Relaxed structures: Mo3Si

In Mo3Si, every Mo atom was replaced by Mn or Re. Each began in the structure of Mo3Si, and the atoms and the lattice relaxed within its symmetry.

Mo3Si (Pm-3n), relaxed in TM (VASP):
{"group": "Pm-3n", "cell": {"a": 4.882}, "sites": [["Mo", "6c", 0, 0.5, 0.25], ["Si", "2a", 0, 0, 0]]}

Mn3Si (Pm-3n), spin-polarized, relaxed in TM (VASP) (doubtful):
{"group": "Pm-3n", "cell": {"a": 4.412}, "sites": [["Mn", "6c", 0, 0.5, 0.25], ["Si", "2a", 0, 0, 0]]}

Re3Si (Pm-3n), unstable to distortion according to a learned potential, relaxed in TM (VASP):
{"group": "Pm-3n", "cell": {"a": 4.826}, "sites": [["Re", "6c", 0, 0.5, 0.25], ["Si", "2a", 0, 0, 0]]}

Mn3Si (Pm-3n), held on the lattice of Mo3Si, spin-polarized, relaxed in PBEsol (our DFT code):
{"group": "Pm-3n", "cell": {"a": 4.862}, "sites": [["Mn", "6c", 0, 0.5, 0.25], ["Si", "2a", 0, 0, 0]]}

Mn3Si (Pm-3n), held on the lattice of Mo3Si, spin-polarized, relaxed in TM (VASP) (doubtful):
{"group": "Pm-3n", "cell": {"a": 4.882}, "sites": [["Mn", "6c", 0, 0.5, 0.25], ["Si", "2a", 0, 0, 0]]}
